Relaxed structures: SnSi4

In SnSi4, one Si atom in 32 (site 8 of 8) was replaced by Al or Co. All runs used one cell of 40 atoms, in which the atoms and the lattice relaxed.

Al substituting for Si (site 8 of 8) in SnSi4 (R3m), 1 in 32, relaxed in PBEsol:
{"group": "R3m", "cell": {"a": 7.98, "c": 49.448}, "sites": [["Al", "3a", 0, 0, 0.2982], ["Si", "3a", 0, 0, 0.0539], ["Si", "3a", 0, 0, 0.1009], ["Si", "3a", 0, 0, 0.249], ["Si", "3a", 0, 0, 0.447], ["Si", "3a", 0, 0, 0.6455], ["Si", "3a", 0, 0, 0.8553], ["Si", "3a", 0, 0, 0.9027], ["Si", "9b", 0.0005, 0.5002, 0.0522], ["Si", "9b", 0.0006, 0.5003, 0.2505], ["Si", "9b", 0.0012, 0.5006, 0.4482], ["Si", "9b", 0.0046, 0.5023, 0.6459], ["Si", "9b", 0.1667, 0.3335, 0.2352], ["Si", "9b", 0.1671, 0.3342, 0.4329], ["Si", "9b", 0.1685, 0.3369, 0.6318], ["Si", "9b", 0.1686, 0.3371, 0.1879], ["Sn", "3a", 0, 0, 0.4992], ["Sn", "3a", 0, 0, 0.6979], ["Sn", "9b", 0.0005, 0.5002, 0.5007], ["Sn", "9b", 0.0044, 0.5022, 0.6981]]}

Co substituting for Si (site 8 of 8) in SnSi4 (R3m), 1 in 32, spin-polarized, relaxed in PBEsol:
{"group": "R3m", "cell": {"a": 7.948, "c": 48.875}, "sites": [["Co", "3a", 0, 0, 0.3016], ["Si", "3a", 0, 0, 0.0507], ["Si", "3a", 0, 0, 0.0988], ["Si", "3a", 0, 0, 0.2571], ["Si", "3a", 0, 0, 0.4487], ["Si", "3a", 0, 0, 0.6452], ["Si", "3a", 0, 0, 0.8549], ["Si", "3a", 0, 0, 0.9027], ["Si", "9b", 0.0016, 0.5008, 0.0998], ["Si", "9b", 0.0017, 0.5008, 0.2504], ["Si", "9b", 0.0031, 0.5015, 0.052], ["Si", "9b", 0.0039, 0.5019, 0.856], ["Si", "9b", 0.007, 0.5035, 0.9039], ["Si", "9b", 0.167, 0.334, 0.7807], ["Si", "9b", 0.1681, 0.3362, 0.6317], ["Si", "9b", 0.175, 0.3501, 0.9759], ["Sn", "3a", 0, 0, 0.502], ["Sn", "3a", 0, 0, 0.698], ["Sn", "9b", 0.1672, 0.3344, 0.8337], ["Sn", "9b", 0.1682, 0.3363, 0.0292]]}
